Relaxed structures: In2GaAlSb4

One point defect at a time was put into In2GaAlSb4: In vacancy (site 1 of 2); Sb vacancy (next to 1 Ga and 3 In); In-on-Sb antisite (next to 1 Ga and 3 In). The perfect cell has 32 atoms. Its lattice was held, and the atoms relaxed.

A neutral In vacancy (site 1 of 2) in In2GaAlSb4 (R3m), 32-atom cell, relaxed in PBE (VASP):
{"group": "R3m", "cell": {"a": 9.098, "c": 44.553}, "sites": [["Al", "3a", 0, 0, 0.5005], ["Al", "9b", 0.1683, 0.3366, 0.836], ["Ga", "3a", 0, 0, 0.9988], ["Ga", "9b", 0.0107, 0.5053, 0.998], ["In", "3a", 0, 0, 0.7519], ["In", "9b", 0.167, 0.334, 0.0839], ["In", "9b", 0.1728, 0.3456, 0.5818], ["Sb", "3a", 0, 0, 0.0597], ["Sb", "3a", 0, 0, 0.3071], ["Sb", "3a", 0, 0, 0.5611], ["Sb", "3a", 0, 0, 0.8173], ["Sb", "9b", 0.0008, 0.5004, 0.8152], ["Sb", "9b", 0.0016, 0.5008, 0.3136], ["Sb", "9b", 0.1671, 0.3341, 0.3927], ["Sb", "9b", 0.1908, 0.3816, 0.8966]]}

A neutral Sb vacancy (next to 1 Ga and 3 In) in In2GaAlSb4 (R3m), 32-atom cell, relaxed in PBE (VASP):
{"group": "R3m", "cell": {"a": 9.098, "c": 44.553}, "sites": [["Al", "3a", 0, 0, 0.4982], ["Al", "9b", 0.0018, 0.5009, 0.5002], ["Ga", "3a", 0, 0, 0.9897], ["Ga", "9b", 0.0064, 0.5032, 0.002], ["In", "3a", 0, 0, 0.2501], ["In", "3a", 0, 0, 0.7483], ["In", "9b", 0.0013, 0.5007, 0.2506], ["In", "9b", 0.0435, 0.5217, 0.7491], ["Sb", "3a", 0, 0, 0.3145], ["Sb", "3a", 0, 0, 0.5597], ["Sb", "3a", 0, 0, 0.8138], ["Sb", "9b", 0.0011, 0.5005, 0.5608], ["Sb", "9b", 0.0038, 0.5019, 0.8145], ["Sb", "9b", 0.0082, 0.5041, 0.3157], ["Sb", "9b", 0.0087, 0.5044, 0.0621]]}

A neutral In-on-Sb antisite (next to 1 Ga and 3 In) in In2GaAlSb4 (R3m), 32-atom cell, relaxed in PBE (VASP):
{"group": "R3m", "cell": {"a": 9.098, "c": 44.553}, "sites": [["Al", "3a", 0, 0, 0.5003], ["Al", "9b", 0.0011, 0.5005, 0.5002], ["Ga", "3a", 0, 0, 0.999], ["Ga", "9b", 0.1671, 0.3343, 0.3327], ["In", "3a", 0, 0, 0.0575], ["In", "3a", 0, 0, 0.2502], ["In", "3a", 0, 0, 0.7497], ["In", "9b", 0.0017, 0.5008, 0.2501], ["In", "9b", 0.0051, 0.5026, 0.7515], ["Sb", "3a", 0, 0, 0.3145], ["Sb", "3a", 0, 0, 0.5601], ["Sb", "3a", 0, 0, 0.8144], ["Sb", "9b", 0.0002, 0.5001, 0.314], ["Sb", "9b", 0.0005, 0.5003, 0.5605], ["Sb", "9b", 0.002, 0.501, 0.0602], ["Sb", "9b", 0.1671, 0.3342, 0.1489]]}
